Relaxed structures: NaVF4

In NaVF4, one F atom in 32 (site 3 of 4) was replaced by O or Cl. All runs used one cell of 48 atoms, in which the atoms and the lattice relaxed.

NaVF4 (P21/c), spin-polarized, relaxed in r2SCAN:
{"group": "P2_1/c", "cell": {"a": 7.825, "b": 5.28, "c": 7.537, "beta": 100.9}, "sites": [["F", "4e", 0.1258, 0.5444, 0.1885], ["F", "4e", 0.1928, 0.0234, 0.1177], ["F", "4e", 0.3274, 0.6277, 0.9462], ["F", "4e", 0.4574, 0.0664, 0.7966], ["Na", "4e", 0.1414, 0.2157, 0.3842], ["V", "4e", 0.3284, 0.7419, 0.1975]]}

O substituting for F (site 3 of 4) in NaVF4 (P21/c), 1 in 32, spin-polarized, relaxed in r2SCAN:
48
Lattice="-1.5507 5.3323 7.3301 -1.3263 -5.2819 7.3413 7.7172 5.1393 -0.0315" pbc="T T T"
F 3.13 2.241 2.184
F 6.251 5.493 2.256
F 5.736 2.732 2.755
Na 0.608 1.018 2.876
F 4.486 0.636 4.026
F 4.364 5.96 4.03
Na 5.676 4.118 4.457
F 0.55 2.428 4.591
F 0.039 -0.318 5.013
V 1.595 -1.389 5.102
F 3.158 2.902 5.137
V 1.445 3.917 5.252
F 2.482 0.232 5.796
V 4.093 1.334 5.847
F 2.372 5.59 5.771
F 5.64 2.425 5.94
V 3.98 6.653 5.851
F 5.525 7.729 5.938
F 5.02 5.215 6.443
Na -0.215 -3.896 6.527
F 5.119 -0.109 6.452
Na -0.349 1.394 6.52
O 1.114 3.51 6.937
F 1.225 -2.033 6.956
F 3.706 1.96 7.678
F 3.604 7.282 7.682
Na 5.192 3.738 8.12
Na 5.106 9.088 8.144
F -0.189 -0.03 8.247
F -0.397 5.285 8.23
V 0.756 3.826 8.648
F -0.663 -2.552 8.745
F -0.766 2.72 8.691
V 0.871 -1.461 8.823
F 2.462 -0.354 8.826
F 2.309 5.007 8.825
V 3.368 1.273 9.513
F 1.685 2.252 9.459
F 4.819 5.507 9.538
V 3.266 6.567 9.501
F 4.284 2.779 10.08
Na -0.846 1.024 10.226
F 0.384 4.426 10.521
F 0.496 -0.848 10.704
Na 4.251 4.14 11.804
F -0.883 2.442 11.896
F -1.436 -0.264 12.338
F 1.743 2.965 12.461

O substituting for F (site 3 of 4) in NaVF4 (P21/c), 1 in 32, spin-polarized, relaxed in PBEsol:
48
Lattice="-1.6054 5.3767 7.3143 -1.494 -5.3562 7.322 7.9212 5.2832 -0.1194" pbc="T T T"
F 3.378 2.483 2.077
F 6.336 5.507 2.155
F 6.004 2.725 2.585
Na 0.444 1.096 2.911
F 4.589 0.792 3.938
F 4.538 6.174 3.929
Na 5.972 4.17 4.301
F 0.332 2.574 4.629
F 0.049 -0.192 4.997
V 1.532 -1.38 5.092
F 2.985 2.782 5.072
V 1.441 3.956 5.241
F 2.649 0.101 5.667
V 4.106 1.344 5.747
F 2.604 5.471 5.666
V 4.066 6.716 5.735
F 5.559 2.556 5.873
F 5.519 7.932 5.86
F 5.3 -0.009 6.299
F 5.256 5.362 6.28
Na -0.519 1.437 6.55
Na -0.461 -3.941 6.557
F 1.15 -1.835 6.944
O 1.118 3.663 6.944
F 3.643 1.87 7.554
F 3.664 7.198 7.569
Na 5.331 3.859 7.978
Na 5.3 9.221 7.982
F -0.431 -0.058 8.263
F -0.503 5.314 8.274
F -0.746 2.723 8.63
V 0.731 3.923 8.631
F -0.701 -2.631 8.661
V 0.757 -1.417 8.796
F 2.223 -0.152 8.849
F 2.188 5.206 8.836
V 3.34 1.313 9.392
F 1.789 2.492 9.427
V 3.297 6.675 9.405
F 4.797 5.517 9.492
F 4.436 2.735 9.889
Na -1.089 1.11 10.241
F 0.319 -0.922 10.622
F 0.274 4.441 10.554
Na 4.439 4.181 11.617
F -1.215 2.589 11.937
F -1.503 -0.177 12.316
F 1.437 2.792 12.44

Cl substituting for F (site 3 of 4) in NaVF4 (P21/c), 1 in 32, spin-polarized, relaxed in r2SCAN:
48
Lattice="-1.5063 5.3281 7.5769 -1.453 -5.2459 7.5283 7.8725 5.2467 -0.0363" pbc="T T T"
F 3.206 2.35 2.172
F 6.354 5.482 2.313
Na 0.484 1.109 2.829
F 5.805 2.784 2.776
F 1.951 -0.575 3.459
F 4.553 0.751 4.148
F 4.513 6.029 4.179
F 0.651 2.573 4.402
Na 5.802 4.124 4.535
F -0.038 -0.242 5.131
V 1.592 3.979 5.118
F 3.296 3.001 5.19
V 1.554 -1.247 5.281
F 2.538 0.313 5.975
V 4.165 1.392 6.014
F 2.476 5.562 5.958
V 4.059 6.669 6.032
F 5.718 2.465 6.072
F 5.58 7.796 6.117
F 5.184 -0.06 6.584
Na -0.67 1.175 6.639
F 5.154 5.245 6.606
Na -0.189 -3.814 6.668
F 1.143 -1.888 7.131
Cl 1.157 2.944 7.183
F 3.873 1.945 7.933
F 3.712 7.214 7.925
Na 5.179 3.827 8.384
Na 5.126 9.097 8.378
F -0.267 0.133 8.495
F -0.178 5.421 8.53
F -0.726 -2.399 8.93
V 0.811 -1.302 9.005
F 2.423 -0.202 9.032
V 0.758 3.968 9.245
F 2.416 5.005 9.165
F -0.844 2.997 9.331
V 3.382 1.348 9.806
V 3.342 6.618 9.816
F 4.899 5.549 9.881
F 1.739 2.417 9.979
F 4.386 2.801 10.383
Na -0.981 1.153 10.567
F 0.527 -0.578 10.841
Na 4.404 4.219 12.124
F -0.869 2.565 12.292
F -1.413 -0.172 12.634
F 1.689 3.022 12.89

Cl substituting for F (site 3 of 4) in NaVF4 (P21/c), 1 in 32, spin-polarized, relaxed in PBEsol:
48
Lattice="-1.5745 5.3648 7.5158 -1.6275 -5.3501 7.4939 8.0464 5.3973 -0.1528" pbc="T T T"
F 3.507 2.663 2.052
F 6.372 5.453 2.208
F 6.149 2.68 2.598
Na 0.272 1.18 2.878
F 1.852 -0.682 3.451
F 4.595 0.912 3.997
F 4.622 6.272 4.018
Na 6.128 4.153 4.343
F 0.42 2.764 4.4
F -0.017 -0.07 5.113
F 3.113 2.869 5.076
V 1.571 4.052 5.078
V 1.476 -1.241 5.265
F 2.649 0.192 5.832
F 2.678 5.479 5.777
V 4.153 1.406 5.854
V 4.128 6.745 5.862
F 5.631 2.601 5.975
F 5.585 7.977 6.002
F 5.322 0.023 6.361
F 5.325 5.371 6.37
Na -0.495 -3.911 6.72
Na -0.753 1.254 6.692
F 1.061 -1.713 7.103
Cl 1.14 3.087 7.126
F 3.751 7.128 7.75
F 3.819 1.841 7.755
Na 5.353 3.898 8.135
Na 5.403 9.285 8.144
F -0.585 0.012 8.476
F -0.496 5.351 8.516
F -0.717 -2.562 8.84
V 0.689 -1.282 8.957
F 2.121 0.017 8.989
F 2.142 5.299 9.093
F -0.793 2.866 9.229
V 0.685 4.031 9.174
V 3.333 1.379 9.626
V 3.349 6.711 9.628
F 4.777 5.459 9.732
F 1.903 2.677 9.843
F 4.578 2.692 10.119
Na -1.365 1.199 10.574
F 0.308 -0.683 10.763
Na 4.558 4.181 11.87
F -1.27 2.735 12.288
F -1.543 -0.087 12.587
F 1.36 2.86 12.812
